Crystal record: CuNi5 (C2/m)

This crystal was built from RhNi5 (C2/m) by replacing Rh by Cu.

VASP relaxed the cell in PBEsol, with PBE PAW potentials (Ni, Cu), a 500 eV cutoff, Gaussian smearing of 0.1 eV. A copy was also relaxed with the machine-learned potential MACE-MPA-0.

Computing times, on virtual CPUs of a shared Intel Xeon server
Method | k-points | One run
PBEsol (VASP) | 14×7×14 | not given
MACE-MPA-0 | n/a | under 1 s on 1 CPU
PBEsol+DMFT (w2dynamics) | 14×8×14 | 10 min on 16 CPUs
One run is the wall time to compute the 6-atom cell from scratch, at fixed geometry with those k-points, plus any analysis of its bands, orbitals and charges, which differs between methods. DMFT's k-points and times are for primitive cells, which can have fewer atoms, and one run covers its bands and all the iterations of its loop.

The density of states is a broadened average over interpolated bands, and can be 20% or more from the value at the Fermi level itself. The spins were started parallel, and another order may lie lower.

Property | PBEsol | MACE-MPA-0
Formation energy (eV/atom) | 0.020 | 0.019
Spin moment per atom (μB) | 0.42 | n/a
Volume per atom (Å³) | 10.51 | 11.08
Bulk modulus (GPa) | n/a | 193
Density of states at E_F (states/eV per atom) | 1.54 | n/a

It has no band gap in PBEsol, and the states at the Fermi level are mainly Ni d. Dynamical mean-field theory (PBEsol+DMFT in w2dynamics; U = 8.5 eV and J = 0.93 eV on Ni d) describes the paramagnet at 600 K. Such results depend on U and J. The paramagnet is a Fermi liquid. It has a mass enhancement of 2.2 and no large unscreened d moment.

At 0 K, MACE-MPA-0 finds no imaginary vibration in a supercell of 48 atoms.

data_CuNi5
_symmetry_space_group_name_H-M 'C2/m'
_symmetry_Int_Tables_number 12
_cell_length_a 10.721
_cell_length_b 2.455
_cell_length_c 4.925
_cell_angle_alpha 90
_cell_angle_beta 103.24
_cell_angle_gamma 90
loop_
_atom_site_label
_atom_site_fract_x
_atom_site_fract_y
_atom_site_fract_z
Ni1 0 0 0
Ni2 0.331 0 0.6678
Ni3 0.3324 0 0.1639
Cu1 0 0 0.5